Relaxed structures: CdSnSb2

A uniaxial stress strained CdSnSb2 along [0001]. Positive strain is tensile. Indices refer to the conventional cell of the ordered crystal (P3m1). The atoms and the rest of the lattice relaxed, so that the only stress is the imposed one.

CdSnSb2 (P3m1), +1% uniaxial strain along [0001], relaxed in PBEsol (Quantum ESPRESSO):
{"group": "P3m1", "cell": {"a": 4.586, "c": 7.544}, "sites": [["Cd", "1a", 0, 0, 0.9767], ["Sb", "1a", 0, 0, 0.3611], ["Sb", "1b", "1/3", "2/3", 0.8912], ["Sn", "1b", "1/3", "2/3", 0.5209]]}

CdSnSb2 (P3m1), +2% uniaxial strain along [0001], relaxed in PBEsol (Quantum ESPRESSO):
{"group": "P3m1", "cell": {"a": 4.574, "c": 7.618}, "sites": [["Cd", "1a", 0, 0, 0.9785], ["Sb", "1a", 0, 0, 0.3611], ["Sb", "1b", "1/3", "2/3", 0.889], ["Sn", "1b", "1/3", "2/3", 0.5214]]}

CdSnSb2 (P3m1), +3% uniaxial strain along [0001], relaxed in PBEsol (Quantum ESPRESSO):
{"group": "P3m1", "cell": {"a": 4.563, "c": 7.693}, "sites": [["Cd", "1a", 0, 0, 0.9804], ["Sb", "1a", 0, 0, 0.361], ["Sb", "1b", "1/3", "2/3", 0.8868], ["Sn", "1b", "1/3", "2/3", 0.5218]]}

CdSnSb2 (P3m1), +3% uniaxial strain along [0001], other dimensions held, relaxed in PBEsol (Quantum ESPRESSO):
{"group": "P3m1", "cell": {"a": 4.598, "c": 7.693}, "sites": [["Cd", "1a", 0, 0, 0.9784], ["Sb", "1a", 0, 0, 0.3619], ["Sb", "1b", "1/3", "2/3", 0.888], ["Sn", "1b", "1/3", "2/3", 0.5218]]}
